Relaxed structures: AlB3N2P2

Sheets with different numbers of (100) layers were taken from layered AlB3N2P2, stacked as in the bulk. Indices refer to the conventional cell of the ordered crystal (Cm). Each sheet stands free in vacuum, and its atoms and in-plane lattice relaxed.

A sheet of AlB3N2P2 (Cm), 1 layer, relaxed in PBE+D3(BJ) (Quantum ESPRESSO):
8
Lattice="3.0496 0 0 0 5.2257 0 0 0 16.3518" pbc="T T F"
N 0 3.7 6.465
B 0 5.05 6.813
Al 1.525 3.022 7.163
P 1.525 0.749 7.399
B 1.525 0.446 9.468
P 1.525 3.617 9.612
N 0 1.103 9.837
B 0 2.531 9.861

A sheet of AlB3N2P2 (Cm), 2 layers, relaxed in PBE+D3(BJ) (Quantum ESPRESSO):
16
Lattice="3.0491 0 0 0 5.228 0 0 0 22.405" pbc="T T F"
N 0 3.705 6.456
B 0 5.055 6.797
Al 1.525 3.028 7.157
P 1.525 0.754 7.379
B 1.525 0.457 9.445
P 1.525 3.634 9.605
N 0 1.118 9.804
B 0 2.546 9.841
N 1.525 5.089 12.558
B 1.525 1.216 12.879
Al 0 4.412 13.249
P 0 2.141 13.455
B 0 1.84 15.526
P 0 5.012 15.685
N 1.525 2.496 15.896
B 1.525 3.924 15.927
